WTiCV (R3m)

This crystal was modelled from WTiCSi (R3m; itself made from WTiC2 by substitution) by replacing Si by V.

PBE: plane-wave DFT, gave the structure
PET-MAD-S 1.6: machine-learned potential, relaxed for itself

Computing times, on virtual CPUs of a shared Intel Xeon (Granite Rapids) server
Method | k-points | One run
PBE | 12×12×12 | 66 s on 1 CPU
PET-MAD-S 1.6 | n/a | under 1 s on 1 CPU
One run is the wall time to compute the 4-atom cell from scratch, at fixed geometry with those k-points, plus any analysis of its bands, orbitals and charges, which differs between methods.

A machine-learned potential finds that this structure, once disturbed, distorts and gains at least 27 meV per atom. The density of states is a broadened average over interpolated bands, and can be 20% or more from the value at the Fermi level itself. The formation energy's elemental references include diamond-cubic C. The Fermi velocity is from interpolated bands, which at times puts it 10 to 20% too low.

Property | Method and value
Formation energy (eV/atom) | PBE gives −0.209, PET-MAD-S 1.6 gives −0.289
Volume per atom (Å³) | PBE gives 13.19, PET-MAD-S 1.6 gives 13.03
Density of states at E_F (states/eV per atom) | PBE gives 0.78
Mean Fermi velocity (10⁵ m/s) | PBE gives 2.3

It has no band gap in PBE, and the states at the Fermi level are mainly V d, W d and Ti d.

At 0 K, PET-MAD-S 1.6 finds it unstable against strain.

{"space_group": "R3m (No. 160, hexagonal axes)", "abc_angstrom": [2.951, 2.951, 20.979], "angles": [90, 90, 120], "sites": [["C", "3a", 0, 0, 0.7501], ["V", "3a", 0, 0, 0.2496], ["Ti", "3a", 0, 0, 0.4763], ["W", "3a", 0, 0, 0.0239]]}